Relaxed structures: In3Sn5

One point defect at a time was put into In3Sn5: In vacancy (next to 2 In and 10 Sn); Sn vacancy (site 2 of 4). The perfect cell has 32 atoms. Its lattice was held, and the atoms relaxed.

In3Sn5 (Pmmm), relaxed in r2SCAN (our DFT code):
{"group": "Pmmm", "cell": {"a": 4.455, "b": 4.737, "c": 10.206}, "sites": [["In", "1a", 0, 0, 0], ["In", "2r", 0, 0.5, 0.2482], ["Sn", "1c", 0, 0, 0.5], ["Sn", "1f", 0.5, 0.5, 0], ["Sn", "1h", 0.5, 0.5, 0.5], ["Sn", "2s", 0.5, 0, 0.2516]]}

In3Sn5 (Pmmm), relaxed in PBEsol (our DFT code):
{"group": "Pmmm", "cell": {"a": 4.425, "b": 4.697, "c": 10.058}, "sites": [["In", "1a", 0, 0, 0], ["In", "2r", 0, 0.5, 0.249], ["Sn", "1c", 0, 0, 0.5], ["Sn", "1f", 0.5, 0.5, 0], ["Sn", "1h", 0.5, 0.5, 0.5], ["Sn", "2s", 0.5, 0, 0.2509]]}

In3Sn5 (Pmmm), relaxed in LDA (CP2K):
{"group": "Pmmm", "cell": {"a": 4.389, "b": 4.647, "c": 10.025}, "sites": [["In", "1a", 0, 0, 0], ["In", "2r", 0, 0.5, 0.2481], ["Sn", "1c", 0, 0, 0.5], ["Sn", "1f", 0.5, 0.5, 0], ["Sn", "1h", 0.5, 0.5, 0.5], ["Sn", "2s", 0.5, 0, 0.2511]]}

A neutral In vacancy (next to 2 In and 10 Sn) in In3Sn5 (Pmmm), 32-atom cell, relaxed in r2SCAN (our DFT code):
{"group": "Fmm2", "cell": {"a": 9.473, "b": 17.819, "c": 20.412}, "sites": [["In", "4a", 0, 0, 0.368], ["In", "4a", 0, 0, 0.6294], ["In", "4a", 0, 0, 0.884], ["In", "8b", 0.25, 0.25, 0.253], ["In", "8c", 0, 0.2249, 0.6298], ["In", "8c", 0, 0.2484, 0.8792], ["In", "8d", 0.2374, 0, 0.2456], ["Sn", "8b", 0.25, 0.25, 0.0136], ["Sn", "8c", 0, 0.118, 0.7543], ["Sn", "8c", 0, 0.1223, 0.9997], ["Sn", "8c", 0, 0.1232, 0.4879], ["Sn", "8c", 0, 0.1292, 0.2386], ["Sn", "8d", 0.2463, 0, 0.5125], ["Sn", "16e", 0.2163, 0.1225, 0.1219], ["Sn", "16e", 0.2476, 0.1227, 0.8691]]}

A neutral In vacancy (next to 2 In and 10 Sn) in In3Sn5 (Pmmm), 32-atom cell, relaxed in PBEsol (our DFT code):
{"group": "Fmm2", "cell": {"a": 9.395, "b": 17.7, "c": 20.116}, "sites": [["In", "4a", 0, 0, 0.3715], ["In", "4a", 0, 0, 0.6256], ["In", "4a", 0, 0, 0.878], ["In", "8b", 0.25, 0.25, 0.249], ["In", "8c", 0, 0.2368, 0.6267], ["In", "8c", 0, 0.2496, 0.3739], ["In", "8d", 0.2424, 0, 0.2466], ["Sn", "8b", 0.25, 0.25, 0.003], ["Sn", "8c", 0, 0.1206, 0.7522], ["Sn", "8c", 0, 0.1222, 0.4982], ["Sn", "8c", 0, 0.1253, 0.0039], ["Sn", "8c", 0, 0.1255, 0.2442], ["Sn", "8d", 0.2445, 0, 0.0036], ["Sn", "16e", 0.2298, 0.1208, 0.1247], ["Sn", "16e", 0.2495, 0.1242, 0.8745]]}

A neutral In vacancy (next to 2 In and 10 Sn) in In3Sn5 (Pmmm), 32-atom cell, relaxed in LDA (CP2K):
{"group": "Fmm2", "cell": {"a": 9.294, "b": 17.555, "c": 20.051}, "sites": [["In", "4a", 0, 0, 0.3695], ["In", "4a", 0, 0, 0.627], ["In", "4a", 0, 0, 0.8801], ["In", "8b", 0.25, 0.25, 0.25], ["In", "8c", 0, 0.231, 0.628], ["In", "8c", 0, 0.2497, 0.3746], ["In", "8d", 0.2419, 0, 0.2452], ["Sn", "8b", 0.25, 0.25, 0.0052], ["Sn", "8c", 0, 0.1197, 0.7536], ["Sn", "8c", 0, 0.1223, 0.4956], ["Sn", "8c", 0, 0.1245, 0.0025], ["Sn", "8c", 0, 0.1259, 0.2425], ["Sn", "8d", 0.2468, 0, 0.0071], ["Sn", "16e", 0.2228, 0.1217, 0.1239], ["Sn", "16e", 0.2496, 0.1236, 0.8735]]}

A neutral Sn vacancy (site 2 of 4) in In3Sn5 (Pmmm), 32-atom cell, relaxed in r2SCAN (our DFT code):
{"group": "Fmmm", "cell": {"a": 9.473, "b": 17.819, "c": 20.412}, "sites": [["In", "16m", 0, 0.1195, 0.1298], ["In", "16m", 0, 0.127, 0.385], ["In", "16o", 0.2313, 0.1217, 0.5], ["Sn", "4a", 0, 0, 0], ["Sn", "8c", 0, 0.25, 0.25], ["Sn", "8h", 0, 0.2299, 0], ["Sn", "8i", 0, 0, 0.2683], ["Sn", "16j", 0.25, 0.25, 0.1267], ["Sn", "16k", 0.25, 0.1237, 0.25], ["Sn", "16n", 0.2482, 0, 0.3828]]}

A neutral Sn vacancy (site 2 of 4) in In3Sn5 (Pmmm), 32-atom cell, relaxed in PBEsol (our DFT code):
{"group": "Fmmm", "cell": {"a": 9.395, "b": 17.7, "c": 20.116}, "sites": [["In", "16m", 0, 0.1224, 0.1244], ["In", "16m", 0, 0.1249, 0.3794], ["In", "16o", 0.2332, 0.1192, 0.5], ["Sn", "4a", 0, 0, 0], ["Sn", "8c", 0, 0.25, 0.25], ["Sn", "8h", 0, 0.2409, 0], ["Sn", "8i", 0, 0, 0.253], ["Sn", "16j", 0.25, 0.25, 0.1237], ["Sn", "16k", 0.25, 0.1251, 0.25], ["Sn", "16n", 0.2455, 0, 0.3766]]}

A neutral Sn vacancy (site 2 of 4) in In3Sn5 (Pmmm), 32-atom cell, relaxed in LDA (CP2K):
{"group": "Fmmm", "cell": {"a": 9.294, "b": 17.555, "c": 20.051}, "sites": [["In", "16m", 0, 0.121, 0.1252], ["In", "16m", 0, 0.1257, 0.3812], ["In", "16o", 0.2314, 0.1194, 0.5], ["Sn", "4a", 0, 0, 0], ["Sn", "8c", 0, 0.25, 0.25], ["Sn", "8h", 0, 0.2379, 0], ["Sn", "8i", 0, 0, 0.255], ["Sn", "16j", 0.25, 0.25, 0.1237], ["Sn", "16k", 0.25, 0.1249, 0.25], ["Sn", "16n", 0.243, 0, 0.3782]]}
